Relaxed structures: AlB2N3

One point defect at a time was put into AlB2N3: Al vacancy; N interstitial. The perfect cell has 48 atoms. Its lattice was held, and the atoms relaxed.

AlB2N3 (Cmc21), relaxed in PBE (Quantum ESPRESSO):
{"group": "Cmc2_1", "cell": {"a": 2.733, "b": 14.708, "c": 4.38}, "sites": [["Al", "4a", 0, 0.2165, 0.0131], ["B", "4a", 0, 0.1015, 0.4995], ["B", "4a", 0, 0.4526, 0.5046], ["N", "4a", 0, 0.0943, 0.1362], ["N", "4a", 0, 0.204, 0.5906], ["N", "4a", 0, 0.4473, 0.1309]]}

A neutral Al vacancy in AlB2N3 (Cmc21), 48-atom cell, spin-polarized, relaxed in PBE (Quantum ESPRESSO):
47
Lattice="-5.4658 0 4.3805 -5.4658 0 -4.3805 4.0993 -7.3542 0" pbc="T T T"
N -4.091 -6.005 -2.779
N -1.377 -6.002 -2.778
N -6.828 -0.786 -2.761
N -4.099 -0.777 -2.768
N -5.488 -3.003 -2.573
Al -4.082 -4.17 -2.37
Al -1.378 -4.166 -2.368
N -2.731 -2.969 -2.421
B -2.735 -6.669 -2.204
B -0.006 -6.654 -2.212
B -5.472 -1.494 -2.187
B -2.735 -1.484 -2.195
N -5.458 -6.588 -0.58
N -2.737 -6.562 -0.573
N -0.001 -6.583 -0.574
N 2.737 -6.612 -0.573
N -5.475 -1.377 -0.599
N -2.737 -1.355 -0.586
N 0.005 -1.394 -0.599
N -8.204 -1.267 -0.628
N -4.163 -4.365 -0.458
N -1.305 -4.366 -0.456
N -6.899 -4.422 -0.329
N 1.449 -4.404 -0.313
Al -2.735 -3.192 -0.158
Al -5.548 -3.164 -0.057
B -6.874 -5.893 0.026
B 1.399 -5.89 0.021
B -4.113 -5.838 -0.001
B -1.342 -5.841 0
Al 0.085 -3.171 -0.046
B -9.564 -0.727 -0.01
B -6.839 -0.703 -0.012
B -4.099 -0.701 -0.015
B -1.366 -0.718 -0.017
N -4.102 -5.94 1.599
N -1.361 -5.941 1.596
N -6.83 -0.768 1.61
N -4.112 -0.773 1.614
N -2.734 -2.987 1.724
N -5.442 -3 1.796
B -2.73 -6.651 2.161
B 0.006 -6.656 2.166
Al -4.054 -4.141 2.219
Al -1.412 -4.144 2.206
B -5.463 -1.493 2.189
B -2.734 -1.509 2.19

A neutral N interstitial in AlB2N3 (Cmc21), 48-atom cell, spin-polarized, relaxed in PBE (Quantum ESPRESSO):
49
Lattice="-5.4658 0 4.3805 -5.4658 0 -4.3805 4.0993 -7.3542 0" pbc="T T T"
N -4.061 -5.959 -2.801
N -1.341 -5.977 -2.794
N -6.825 -0.771 -2.815
N -5.462 -3.03 -2.7
N -4.108 -0.796 -2.742
N -2.718 -3.004 -2.578
Al -4.103 -4.162 -2.274
B -5.576 -1.567 -2.315
B -2.706 -6.66 -2.228
B 0.018 -6.685 -2.213
Al -1.382 -4.201 -2.217
B -2.68 -1.494 -2.191
N -5.946 -1.623 -0.739
N -5.451 -6.584 -0.576
N -2.721 -6.607 -0.593
N 0.048 -6.595 -0.579
N 2.783 -6.571 -0.595
N -8.272 -1.375 -0.589
N -2.508 -1.351 -0.607
N -6.848 -4.405 -0.444
N -4.081 -4.437 -0.421
N -1.391 -4.375 -0.383
N 1.397 -4.356 -0.414
N -4.648 -1.738 -0.34
Al 0.001 -3.203 -0.152
Al -8.16 -3.178 -0.069
Al -2.796 -3.154 -0.1
B -1.266 -0.682 -0.07
B -6.816 -5.873 -0.023
B -4.078 -5.894 -0.017
B -1.351 -5.894 0.002
B 1.414 -5.846 -0.012
Al -5.465 -3.357 -0.021
B -9.573 -0.704 -0.04
B -6.952 -0.698 -0.047
B -3.785 -0.649 0.036
N -4.073 -5.995 1.581
N -1.339 -5.988 1.58
N -6.808 -0.784 1.578
N -4.017 -0.745 1.648
N -5.466 -3.036 1.827
N -2.739 -2.991 1.771
Al -4.069 -4.198 2.126
Al -1.367 -4.171 2.069
B -2.7 -6.662 2.151
B 0.035 -6.639 2.182
B -5.433 -1.496 2.166
B -2.737 -1.494 2.191
N -5.415 -1.376 3.754
